Relaxed structures: MgCd2Zn3O6

Biaxial strain was applied to MgCd2Zn3O6 in the (0001) plane. Positive strain is tensile. Indices refer to the conventional cell of the ordered crystal (P3m1). The atoms and the rest of the lattice relaxed, so that the only stress is the imposed one.

MgCd2Zn3O6 (P3m1), -1% biaxial strain in the (0001) plane, relaxed in LDA (GPAW) (doubtful):
{"group": "P3m1", "cell": {"a": 3.239, "c": 16.41}, "sites": [["Cd", "1c", "2/3", "1/3", 0.1554], ["Cd", "1c", "2/3", "1/3", 0.5001], ["Mg", "1a", 0, 0, 0.6785], ["O", "1a", 0, 0, 0.216], ["O", "1a", 0, 0, 0.5611], ["O", "1a", 0, 0, 0.8696], ["O", "1c", "2/3", "1/3", 0.0239], ["O", "1c", "2/3", "1/3", 0.3688], ["O", "1c", "2/3", "1/3", 0.7152], ["Zn", "1a", 0, 0, 0.3319], ["Zn", "1a", 0, 0, 0.9869], ["Zn", "1c", "2/3", "1/3", 0.8319]]}

MgCd2Zn3O6 (P3m1), +1% biaxial strain in the (0001) plane, relaxed in LDA (GPAW) (doubtful):
{"group": "P3m1", "cell": {"a": 3.304, "c": 16.088}, "sites": [["Cd", "1c", "2/3", "1/3", 0.1572], ["Cd", "1c", "2/3", "1/3", 0.5022], ["Mg", "1a", 0, 0, 0.6801], ["O", "1a", 0, 0, 0.2143], ["O", "1a", 0, 0, 0.5597], ["O", "1a", 0, 0, 0.8679], ["O", "1c", "2/3", "1/3", 0.0221], ["O", "1c", "2/3", "1/3", 0.3672], ["O", "1c", "2/3", "1/3", 0.7139], ["Zn", "1a", 0, 0, 0.3333], ["Zn", "1a", 0, 0, 0.9881], ["Zn", "1c", "2/3", "1/3", 0.8334]]}

MgCd2Zn3O6 (P3m1), +2% biaxial strain in the (0001) plane, relaxed in LDA (GPAW):
{"group": "P3m1", "cell": {"a": 3.337, "c": 15.915}, "sites": [["Cd", "1c", "2/3", "1/3", 0.1582], ["Cd", "1c", "2/3", "1/3", 0.5034], ["Mg", "1a", 0, 0, 0.681], ["O", "1a", 0, 0, 0.2134], ["O", "1a", 0, 0, 0.559], ["O", "1a", 0, 0, 0.8669], ["O", "1c", "2/3", "1/3", 0.0211], ["O", "1c", "2/3", "1/3", 0.3664], ["O", "1c", "2/3", "1/3", 0.7132], ["Zn", "1a", 0, 0, 0.3339], ["Zn", "1a", 0, 0, 0.9886], ["Zn", "1c", "2/3", "1/3", 0.8341]]}

MgCd2Zn3O6 (P3m1), +2% biaxial strain in the (0001) plane, other dimensions held, relaxed in LDA (GPAW):
{"group": "P3m1", "cell": {"a": 3.337, "c": 16.253}, "sites": [["Cd", "1c", "2/3", "1/3", 0.1577], ["Cd", "1c", "2/3", "1/3", 0.5024], ["Mg", "1a", 0, 0, 0.6797], ["O", "1a", 0, 0, 0.2141], ["O", "1a", 0, 0, 0.5592], ["O", "1a", 0, 0, 0.8681], ["O", "1c", "2/3", "1/3", 0.0226], ["O", "1c", "2/3", "1/3", 0.3674], ["O", "1c", "2/3", "1/3", 0.7141], ["Zn", "1a", 0, 0, 0.3328], ["Zn", "1a", 0, 0, 0.988], ["Zn", "1c", "2/3", "1/3", 0.8332]]}
